Relaxed structures: HfPt4In

In HfPt4In, one Pt atom in 16 (next to 3 Hf, 1 In and 8 Pt) was replaced by Fe, Co or Ir. All runs used one cell of 24 atoms, in which the atoms and the lattice relaxed.

HfPt4In (P21/m), relaxed in r2SCAN:
{"group": "P2_1/m", "cell": {"a": 3.99, "b": 5.591, "c": 9.674, "beta": 101.85}, "sites": [["Hf", "2e", 0.421, 0.25, 0.8411], ["In", "2e", 0.2725, 0.75, 0.543], ["Pt", "2a", 0, 0, 0], ["Pt", "2e", 0.4284, 0.75, 0.8561], ["Pt", "4f", 0.1487, 0.0015, 0.2983]]}

HfPt4In (P21/m), relaxed in PBEsol:
{"group": "P2_1/m", "cell": {"a": 3.967, "b": 5.562, "c": 9.632, "beta": 101.85}, "sites": [["Hf", "2e", 0.4211, 0.25, 0.8414], ["In", "2e", 0.2721, 0.75, 0.5427], ["Pt", "2a", 0, 0, 0], ["Pt", "2e", 0.4285, 0.75, 0.8564], ["Pt", "4f", 0.1483, 0.002, 0.2973]]}

Fe substituting for Pt (next to 3 Hf, 1 In and 8 Pt) in HfPt4In (P21/m), 1 in 16, spin-polarized, relaxed in r2SCAN:
24
Lattice="-3.9235 -0.002 5.5879 3.9235 0.002 5.5879 1.9665 9.5954 0" pbc="T T T"
Pt -0.07 0.011 2.809
Pt -0.032 2.846 2.818
Pt 1.981 6.734 2.781
Pt 1.961 1.345 4.191
Fe -1.96 1.458 4.191
In -1.968 4.428 4.191
In 1.968 4.409 4.191
Hf 0.004 8.005 4.191
Hf 3.929 8.099 4.191
Pt -3.854 0.017 5.574
Pt -0.07 0.011 5.573
Pt -0.032 2.846 5.563
Pt 3.955 2.85 5.563
Pt -1.971 6.742 5.6
Pt 1.981 6.734 5.601
Hf -1.962 1.492 7.016
Hf 1.962 1.494 6.954
In 0.006 5.176 6.979
In 3.929 5.178 6.991
Pt 0.004 8.231 6.994
Pt 3.928 8.233 6.976
Pt 0.069 0.019 8.396
Pt 0.031 2.848 8.406
Pt 1.952 6.744 8.369

Fe substituting for Pt (next to 3 Hf, 1 In and 8 Pt) in HfPt4In (P21/m), 1 in 16, spin-polarized, relaxed in PBEsol:
24
Lattice="-3.9096 -0.0022 5.5533 3.9096 0.0022 5.5533 1.9603 9.5208 0" pbc="T T T"
Pt -0.064 0.013 2.792
Pt -0.032 2.813 2.802
Pt 1.975 6.69 2.762
Pt 1.954 1.346 4.165
Fe -1.953 1.441 4.165
In -1.96 4.379 4.165
In 1.958 4.37 4.165
Hf 0.005 7.964 4.165
Hf 3.916 8.037 4.165
Pt -3.847 0.016 5.539
Pt -0.064 0.013 5.538
Pt -0.032 2.813 5.528
Pt 3.94 2.817 5.528
Pt -1.961 6.695 5.566
Pt 1.975 6.69 5.568
Hf 1.955 1.484 6.929
In 0.007 5.136 6.935
In 3.916 5.139 6.948
Pt 3.915 8.169 6.932
Hf -1.955 1.482 6.954
Pt 0.005 8.167 6.951
Pt 0.063 0.019 8.344
Pt 1.948 6.697 8.317
Pt 0.031 2.815 8.355

Co substituting for Pt (next to 3 Hf, 1 In and 8 Pt) in HfPt4In (P21/m), 1 in 16, spin-polarized, relaxed in r2SCAN:
24
Lattice="-3.9302 0.0021 5.5878 3.9302 -0.0021 5.5878 1.96 9.5474 0" pbc="T T T"
Pt -0.051 0.018 2.805
Pt -0.042 2.832 2.82
Pt 1.964 6.703 2.782
Co -1.973 1.391 4.191
Pt 1.966 1.354 4.191
In -1.967 4.39 4.191
In 1.983 4.379 4.191
Hf -0.007 8.023 4.191
Hf 3.925 8.048 4.191
Pt -3.875 0.022 5.58
Pt -0.051 0.018 5.576
Pt -0.042 2.832 5.562
Pt 3.973 2.829 5.567
Pt -1.98 6.71 5.596
Pt 1.964 6.703 5.6
Hf -1.962 1.493 7.005
Hf 1.968 1.491 6.965
In -0.01 5.156 6.984
In 3.92 5.154 6.985
Pt -0.005 8.187 6.992
Pt 3.925 8.184 6.978
Pt 0.055 0.02 8.389
Pt 0.043 2.831 8.402
Pt 1.95 6.708 8.373

Co substituting for Pt (next to 3 Hf, 1 In and 8 Pt) in HfPt4In (P21/m), 1 in 16, spin-polarized, relaxed in PBEsol:
24
Lattice="-3.9268 -0.001 5.5447 3.9268 0.001 5.5447 1.9659 9.4549 0" pbc="T T T"
Pt -0.047 0.017 2.785
Pt -0.034 2.794 2.798
Pt 1.971 6.645 2.759
Pt 1.963 1.349 4.159
Co -1.961 1.384 4.159
In -1.967 4.317 4.159
In 1.963 4.329 4.159
Hf 0.002 7.97 4.159
Hf 3.931 7.969 4.159
Pt -3.88 0.019 5.533
Pt -0.047 0.017 5.532
Pt -0.034 2.794 5.519
Pt 3.96 2.795 5.519
Pt -1.966 6.644 5.554
Pt 1.971 6.645 5.558
Hf -1.964 1.485 6.916
Hf 1.963 1.486 6.946
In 0.003 5.108 6.93
In 3.93 5.109 6.931
Pt 0.003 8.106 6.94
Pt 3.93 8.107 6.922
Pt 0.047 0.02 8.329
Pt 0.034 2.794 8.343
Pt 1.961 6.645 8.308

Ir substituting for Pt (next to 3 Hf, 1 In and 8 Pt) in HfPt4In (P21/m), 1 in 16, relaxed in r2SCAN:
24
Lattice="-3.9992 0.0003 5.5843 3.9992 -0.0003 5.5843 1.9988 9.4329 0" pbc="T T T"
Pt -0.008 0.003 2.794
Pt 0.001 2.815 2.802
Pt 2 6.614 2.782
Ir -2 1.366 4.188
Pt 2 1.351 4.188
In -1.998 4.286 4.188
In 1.997 4.301 4.188
Hf 3.999 7.929 4.188
Hf -0.001 7.964 4.188
Pt -3.991 0.004 5.582
Pt -0.008 0.003 5.582
Pt 0.001 2.815 5.574
Pt 3.999 2.817 5.574
Pt -2.002 6.614 5.589
Pt 2 6.614 5.594
Hf -2 1.499 6.95
Hf 1.999 1.499 7.01
In 0 5.127 6.976
In 3.999 5.126 6.985
Pt -0.001 8.074 6.989
Pt 3.999 8.074 6.971
Pt 0.008 0.003 8.379
Pt -0.001 2.818 8.386
Pt 1.997 6.613 8.371

Ir substituting for Pt (next to 3 Hf, 1 In and 8 Pt) in HfPt4In (P21/m), 1 in 16, relaxed in PBEsol:
24
Lattice="-3.9739 -0.0002 5.5552 3.9739 0.0002 5.5552 1.9873 9.4007 0" pbc="T T T"
Pt -0.007 0.003 2.78
Pt 0.001 2.796 2.79
Pt 1.989 6.602 2.765
Pt 1.987 1.345 4.166
Ir -1.988 1.36 4.166
In -1.987 4.277 4.166
In 1.985 4.292 4.166
Hf 0.001 7.936 4.166
Hf 3.975 7.906 4.166
Pt 0.001 2.796 5.543
Pt 3.973 2.798 5.543
Pt -3.966 0.003 5.553
Pt -0.007 0.003 5.553
Pt -1.988 6.601 5.563
Pt 1.989 6.602 5.568
Hf -1.988 1.49 6.918
In 0.001 5.105 6.94
In 3.975 5.105 6.948
Pt 3.975 8.05 6.937
Hf 1.986 1.49 6.97
Pt 0.001 8.049 6.951
Pt 0.008 0.003 8.335
Pt -0.001 2.797 8.345
Pt 1.986 6.601 8.325
